Relaxed structures: Hg4STe3

One point defect at a time was put into Hg4STe3: Te-on-S antisite; H interstitial. The perfect cell has 32 atoms. Its lattice was held, and the atoms relaxed.

Hg4STe3 (Pmm2), relaxed in PBEsol (VASP):
{"group": "Pmm2", "cell": {"a": 4.503, "b": 9.029, "c": 6.32}, "sites": [["Hg", "1c", 0.5, 0, 0.4843], ["Hg", "1d", 0.5, 0.5, 0.54], ["Hg", "2g", 0, 0.267, 0.9859], ["S", "1b", 0, 0.5, 0.7505], ["Te", "1a", 0, 0, 0.751], ["Te", "2h", 0.5, 0.2619, 0.2511]]}

A neutral Te-on-S antisite in Hg4STe3 (Pmm2), 32-atom cell, relaxed in PBEsol (VASP):
{"group": "Fmm2", "cell": {"a": 18.013, "b": 18.058, "c": 12.639}, "sites": [["Hg", "8c", 0, 0.1154, 0.2553], ["Hg", "8c", 0, 0.1254, 0.7488], ["Hg", "8d", 0.1216, 0, 0.4818], ["Hg", "8d", 0.1368, 0, 0.987], ["Hg", "16e", 0.1255, 0.2486, 0.0063], ["Hg", "16e", 0.2491, 0.1171, 0.7586], ["S", "4a", 0, 0, 0.3738], ["S", "8d", 0.2455, 0, 0.3743], ["Te", "4a", 0, 0, 0.8775], ["Te", "8b", 0.25, 0.25, 0.3743], ["Te", "8c", 0, 0.2468, 0.3749], ["Te", "16e", 0.1263, 0.12, 0.1269], ["Te", "16e", 0.1266, 0.1205, 0.6221]]}

A neutral H interstitial in Hg4STe3 (Pmm2), 32-atom cell, relaxed in PBEsol (VASP):
33
Lattice="-9.0066 0 -6.3196 9.0066 0 -6.3196 0 -9.0291 -6.3196" pbc="T T T"
Te 0.005 -8.871 -17.212
Te -2.248 -6.668 -14.186
Te 2.249 -6.66 -14.182
Hg 0.005 -1.677 -12.903
Hg -4.519 -6.616 -12.556
Hg 4.523 -6.616 -12.555
Hg 0 -6.872 -12.549
H -0.008 -3.853 -11.75
S -4.581 -4.523 -11.075
S 4.58 -4.52 -11.076
Te -4.499 -9.008 -11.042
Te 4.495 -9.009 -11.045
S -0.004 -4.854 -10.821
Hg -6.828 -4.594 -9.787
Hg 6.822 -4.595 -9.783
Hg -2.461 -4.594 -9.683
Hg 2.45 -4.59 -9.699
Hg -2.341 -0.024 -9.297
Hg 2.342 -0.023 -9.286
Te -2.244 -6.741 -7.893
Te 2.246 -6.73 -7.894
Te -6.704 -2.484 -7.866
Te 6.711 -2.483 -7.863
Te -2.254 -2.422 -7.914
Te 2.258 -2.427 -7.911
Hg 0.001 -2.368 -6.266
Hg 0.001 -6.588 -6.235
Hg -4.452 -2.361 -6.175
Hg 4.455 -2.363 -6.175
S -0.002 -4.49 -4.781
Te 0.003 -0.11 -4.623
Hg -2.308 -0.113 -3.006
Hg 2.309 -0.103 -2.995
